Relaxed structures: Ca2SnO4

In Ca2SnO4, one Ca atom in 8 was replaced by Cu or Hf. All runs used one cell of 28 atoms, in which the atoms and the lattice relaxed.

Ca2SnO4 (Pbam), relaxed in HISS:
{"group": "Pbam", "cell": {"a": 5.712, "b": 9.704, "c": 3.242}, "sites": [["Ca", "4g", 0.0691, 0.3185, 0], ["O", "4g", 0.2253, 0.0476, 0], ["O", "4h", 0.1351, 0.8091, 0.5], ["Sn", "2b", 0, 0, 0.5]]}

Cu substituting for Ca in Ca2SnO4 (Pbam), 1 in 8, spin-polarized, relaxed in HSE06:
28
Lattice="0 0 6.4166 5.7187 -0.0574 3.2083 -0.0968 9.7973 0" pbc="T T T"
O 1.939 2.992 1.473
Sn 0.036 0 1.601
Sn 2.734 4.89 1.584
O 0.681 7.916 1.619
O 1.334 0.479 3.208
Ca 3.288 1.898 3.208
Ca 0.334 3.205 3.208
O 3.924 4.325 3.208
O 1.417 5.321 3.208
Ca 5.248 6.52 3.208
Ca 2.415 8.039 3.208
O 4.344 9.344 3.208
O 5.048 1.876 4.71
Sn 0.036 0 4.815
Sn 2.734 4.89 4.832
O 3.567 6.747 4.793
O 0.681 7.916 4.798
O 1.939 2.992 4.944
O 1.378 0.395 6.417
Ca 3.288 1.772 6.417
Cu 0.568 2.637 6.417
O 4.057 4.371 6.417
O 1.54 5.501 6.417
Ca 5.241 6.612 6.417
Ca 2.373 7.967 6.417
O 4.325 9.389 6.417
O 3.567 6.747 8.04
O 5.048 1.876 8.123

Cu substituting for Ca in Ca2SnO4 (Pbam), 1 in 8, spin-polarized, relaxed in PBEsol:
28
Lattice="0 0 6.4222 5.7063 -0.0593 3.2111 -0.1004 9.7408 0" pbc="T T T"
O 1.928 2.952 1.478
Sn 2.726 4.864 1.586
O 0.681 7.844 1.62
Sn -0.06 9.739 1.602
O 1.351 0.482 3.211
Ca 3.29 1.876 3.211
Ca 0.336 3.187 3.211
O 3.928 4.285 3.211
O 1.398 5.301 3.211
Ca 5.23 6.479 3.211
Ca 2.401 7.989 3.211
O 4.313 9.29 3.211
O 5.027 1.885 4.72
Sn 2.726 4.864 4.836
O 3.565 6.732 4.796
O 0.681 7.844 4.802
Sn -0.06 9.739 4.82
O 1.928 2.952 4.944
O 1.398 0.377 6.422
Ca 3.268 1.765 6.422
Cu 0.557 2.631 6.422
O 4.061 4.336 6.422
O 1.527 5.486 6.422
Ca 5.221 6.574 6.422
Ca 2.363 7.922 6.422
O 4.299 9.33 6.422
O 3.565 6.732 8.049
O 5.027 1.885 8.124

Cu substituting for Ca in Ca2SnO4 (Pbam), 1 in 8, spin-polarized, relaxed in r2SCAN:
28
Lattice="0 0 6.4263 5.7229 -0.0578 3.2132 -0.0978 9.7772 0" pbc="T T T"
O 1.937 2.978 1.477
Sn 0.038 -0.001 1.603
Sn 2.737 4.881 1.587
O 0.682 7.89 1.62
O 1.34 0.484 3.213
Ca 3.29 1.886 3.213
Ca 0.334 3.199 3.213
O 3.934 4.307 3.213
O 1.417 5.32 3.213
Ca 5.252 6.503 3.213
Ca 2.414 8.02 3.213
O 4.34 9.324 3.213
O 5.047 1.88 4.72
Sn 0.038 -0.001 4.824
Sn 2.737 4.881 4.839
O 3.572 6.741 4.8
O 0.682 7.89 4.806
O 1.937 2.978 4.949
O 1.387 0.388 6.426
Ca 3.285 1.769 6.426
Cu 0.561 2.646 6.426
O 4.065 4.355 6.426
O 1.54 5.495 6.426
Ca 5.242 6.599 6.426
Ca 2.375 7.955 6.426
O 4.325 9.364 6.426
O 5.047 1.88 8.133
O 3.572 6.741 8.053

Cu substituting for Ca in Ca2SnO4 (Pbam), 1 in 8, spin-polarized, relaxed in HISS:
28
Lattice="0 0 6.3816 5.6932 -0.0567 3.1908 -0.0957 9.7547 0" pbc="T T T"
O 1.927 2.989 1.461
Sn 0.035 0 1.592
Sn 2.723 4.867 1.576
O 0.677 7.891 1.61
O 1.318 0.477 3.191
Ca 3.264 1.89 3.191
Ca 0.329 3.19 3.191
O 3.901 4.308 3.191
O 1.421 5.296 3.191
Ca 5.23 6.491 3.191
Ca 2.409 8.005 3.191
O 4.334 9.304 3.191
O 5.028 1.861 4.681
Sn 0.035 0 4.789
Sn 2.723 4.867 4.805
O 3.551 6.708 4.767
O 0.677 7.891 4.772
O 1.927 2.989 4.921
O 1.362 0.397 6.382
Ca 3.277 1.763 6.382
Cu 0.563 2.628 6.382
O 4.032 4.352 6.382
O 1.542 5.473 6.382
Ca 5.222 6.581 6.382
Ca 2.368 7.935 6.382
O 4.315 9.35 6.382
O 3.551 6.708 7.996
O 5.028 1.861 8.082

Hf substituting for Ca in Ca2SnO4 (Pbam), 1 in 8, relaxed in HSE06:
28
Lattice="0.0396 0.0136 6.5952 5.7482 0.0303 3.3319 0.04 9.7719 0.0201" pbc="T T T"
O 1.807 2.714 1.49
O 0.796 7.93 1.628
O 1.258 0.471 3.289
Ca 3.175 1.767 3.293
Ca 0.412 3.292 3.29
Ca 5.415 6.598 3.312
Ca 2.509 7.987 3.313
O 4.435 9.422 3.334
O 1.34 5.364 3.761
O 4.726 4.36 3.855
O 4.987 1.928 4.841
Sn 5.751 0.056 4.952
O 2.034 2.965 5.042
Sn 2.916 4.895 4.96
O 3.664 6.799 4.966
O 0.829 7.972 4.986
O 1.288 0.57 6.543
O 4.166 4.389 6.54
Ca 3.386 1.865 6.592
O 1.557 5.105 6.626
Ca 5.364 6.721 6.632
Ca 2.551 8.127 6.596
O 4.47 9.504 6.645
Hf 0.498 3.068 6.654
Sn 2.997 4.908 8.236
O 3.723 6.932 8.207
Sn 5.751 0.069 8.277
O 5.081 2.061 8.413

Hf substituting for Ca in Ca2SnO4 (Pbam), 1 in 8, relaxed in PBEsol:
28
Lattice="0.0265 0.0169 6.6069 5.7335 0.0336 3.3264 0.0431 9.6695 0.0252" pbc="T T T"
O 1.805 2.688 1.504
O 0.805 7.818 1.644
O 1.261 0.481 3.305
Ca 3.179 1.757 3.301
Ca 0.418 3.221 3.298
Ca 5.384 6.555 3.331
Ca 2.491 7.904 3.326
O 4.411 9.312 3.346
O 1.397 5.31 3.663
O 4.662 4.322 3.78
O 4.959 1.945 4.85
Sn 5.73 0.059 4.958
O 2.014 2.913 5.048
Sn 2.907 4.851 4.976
O 3.659 6.764 4.991
O 0.831 7.851 5.007
O 4.193 4.35 6.529
O 1.277 0.594 6.56
Ca 3.37 1.86 6.608
O 1.5 5.047 6.602
Ca 2.536 8.044 6.621
Hf 0.486 3.044 6.656
Ca 5.342 6.637 6.651
O 4.438 9.399 6.654
O 3.721 6.895 8.242
Sn 5.72 0.063 8.286
Sn 2.979 4.854 8.273
O 5.04 2.065 8.418

Hf substituting for Ca in Ca2SnO4 (Pbam), 1 in 8, relaxed in r2SCAN:
28
Lattice="0.0346 0.0129 6.6025 5.7557 0.0268 3.3311 0.0349 9.738 0.0192" pbc="T T T"
O 1.811 2.708 1.491
O 0.794 7.889 1.629
O 1.258 0.478 3.294
Ca 3.179 1.765 3.294
Ca 0.408 3.268 3.289
Ca 5.413 6.581 3.313
Ca 2.499 7.956 3.314
O 4.43 9.376 3.333
O 1.345 5.349 3.743
O 4.744 4.349 3.863
O 4.989 1.925 4.845
Sn 5.754 0.048 4.953
O 2.031 2.947 5.043
Sn 2.918 4.878 4.963
O 3.665 6.786 4.968
O 0.821 7.931 4.989
O 4.172 4.366 6.546
O 1.286 0.575 6.55
Ca 3.386 1.854 6.597
O 1.558 5.099 6.631
Ca 5.359 6.691 6.635
Ca 2.541 8.088 6.601
O 4.463 9.454 6.646
Hf 0.496 3.059 6.658
O 3.719 6.911 8.218
Sn 5.751 0.062 8.281
Sn 2.997 4.882 8.251
O 5.075 2.058 8.417

Hf substituting for Ca in Ca2SnO4 (Pbam), 1 in 8, relaxed in HISS:
28
Lattice="0.0483 0.0095 6.5552 5.7267 0.0237 3.3193 0.0322 9.7497 0.0142" pbc="T T T"
O 1.808 2.705 1.481
O 0.788 7.921 1.606
O 1.25 0.464 3.263
Ca 3.156 1.764 3.272
Ca 0.406 3.291 3.27
Ca 5.401 6.564 3.278
Ca 2.504 7.974 3.287
O 4.422 9.402 3.311
O 1.298 5.344 3.804
O 4.712 4.337 3.863
O 4.979 1.906 4.814
Sn 5.734 0.047 4.925
Sn 2.907 4.875 4.926
O 3.647 6.764 4.926
O 0.825 7.968 4.945
O 2.035 2.959 5.013
O 1.284 0.565 6.5
O 4.132 4.368 6.514
Ca 2.544 8.104 6.544
Ca 3.38 1.849 6.552
Hf 0.503 3.05 6.616
O 1.569 5.086 6.607
Ca 5.347 6.704 6.584
O 4.462 9.474 6.603
O 3.708 6.904 8.145
Sn 5.736 0.063 8.229
Sn 2.985 4.899 8.18
O 5.073 2.04 8.366
